Relaxed structures: InAlO3

In InAlO3, one In atom in 8 was replaced by Zn, Ge or Pb. All runs used one cell of 40 atoms, in which the atoms and the lattice relaxed.

Zn substituting for In in InAlO3 (R3c), 1 in 8, spin-polarized, relaxed in PBEsol (VASP):
{"group": "R3", "cell": {"a": 10.256, "c": 13.331}, "sites": [["Al", "3a", 0, 0, 0.3501], ["Al", "3a", 0, 0, 0.8478], ["Al", "9b", 0.0056, 0.5026, 0.3498], ["Al", "9b", 0.168, 0.831, 0.1851], ["In", "3a", 0, 0, 0.1286], ["In", "9b", 0.0009, 0.5004, 0.6297], ["In", "9b", 0.0018, 0.5005, 0.1302], ["O", "9b", 0.0043, 0.201, 0.0897], ["O", "9b", 0.0047, 0.6997, 0.09], ["O", "9b", 0.0049, 0.3048, 0.59], ["O", "9b", 0.0057, 0.8118, 0.5906], ["O", "9b", 0.0273, 0.1604, 0.7576], ["O", "9b", 0.0289, 0.8667, 0.256], ["O", "9b", 0.1728, 0.138, 0.9232], ["O", "9b", 0.173, 0.035, 0.4215], ["Zn", "3a", 0, 0, 0.6336]]}

Ge substituting for In in InAlO3 (R3c), 1 in 8, relaxed in PBEsol (VASP):
{"group": "R3", "cell": {"a": 10.28, "c": 13.341}, "sites": [["Al", "3a", 0, 0, 0.3511], ["Al", "3a", 0, 0, 0.8526], ["Al", "9b", 0.0011, 0.5003, 0.3498], ["Al", "9b", 0.1665, 0.3355, 0.1844], ["Ge", "3a", 0, 0, 0.6419], ["In", "3a", 0, 0, 0.1301], ["In", "9b", 0.0023, 0.5014, 0.1293], ["In", "9b", 0.167, 0.8324, 0.963], ["O", "9b", 0.0039, 0.812, 0.5922], ["O", "9b", 0.004, 0.2006, 0.0898], ["O", "9b", 0.0047, 0.7, 0.0906], ["O", "9b", 0.0074, 0.3067, 0.5888], ["O", "9b", 0.0247, 0.1556, 0.7526], ["O", "9b", 0.031, 0.868, 0.2568], ["O", "9b", 0.1731, 0.1394, 0.9222], ["O", "9b", 0.1734, 0.0352, 0.4219]]}

Pb substituting for In in InAlO3 (R3c), 1 in 8, spin-polarized, relaxed in PBEsol (VASP):
{"group": "R3", "cell": {"a": 10.353, "c": 13.319}, "sites": [["Al", "3a", 0, 0, 0.3511], ["Al", "3a", 0, 0, 0.8493], ["Al", "9b", 0.0038, 0.5017, 0.8506], ["Al", "9b", 0.168, 0.8319, 0.6846], ["In", "3a", 0, 0, 0.1295], ["In", "9b", 0.0007, 0.5011, 0.6291], ["In", "9b", 0.167, 0.8313, 0.4624], ["O", "9b", 0.005, 0.3047, 0.5905], ["O", "9b", 0.0053, 0.7901, 0.5906], ["O", "9b", 0.0059, 0.1999, 0.0903], ["O", "9b", 0.0064, 0.7024, 0.09], ["O", "9b", 0.0267, 0.8678, 0.2571], ["O", "9b", 0.0305, 0.1637, 0.7574], ["O", "9b", 0.1696, 0.1362, 0.9235], ["O", "9b", 0.1714, 0.0326, 0.4252], ["Pb", "3a", 0, 0, 0.6162]]}
